Hexagonal VTiGe2 from first principles

This crystal was derived from HfTiGe2 (Pmm2; itself made from TiSi by substitution) by replacing Hf by V.

LDA: plane-wave DFT (GPAW), gave the structure
r2SCAN: meta-GGA DFT (VASP), at the LDA geometry

Computing times, on virtual CPUs of a shared server
Method | k-points | One run
LDA (GPAW) | 5×12×12 | 1.7 min on 2 CPUs
r2SCAN (VASP) | 5×12×12 | not given
One run is the wall time to compute the 4-atom cell from scratch, at fixed geometry with those k-points, plus any analysis of its bands, orbitals and charges, which differs between methods.

The cell's proportions changed by 43% as it relaxed. The density of states is a broadened average over interpolated bands, and can be 20% or more from the value at the Fermi level itself. The Fermi velocity is from interpolated bands, which at times puts it 10 to 20% too low.

The crystal is hexagonal, P-6m2 (No. 187), with a = 2.871 Å, c = 8.098 Å. Its sites are Ti 1e (2/3, 1/3, 0); Ge 2h (1/3, 2/3, 0.259); V 1f (2/3, 1/3, 1/2).

Property | Method and value
Formation energy (eV/atom) | LDA gives −0.370
Volume per atom (Å³) | LDA gives 14.45
Density of states at E_F (states/eV per atom) | LDA gives 0.65, r2SCAN gives 0.58
Mean Fermi velocity (10⁵ m/s) | LDA gives 4.0, r2SCAN gives 4.5

It has no band gap in LDA, and the states at the Fermi level are mainly V d and Ti d. The machine-learned potential PET-MAD-S 1.6 has no result, as it relaxes the crystal to another structure.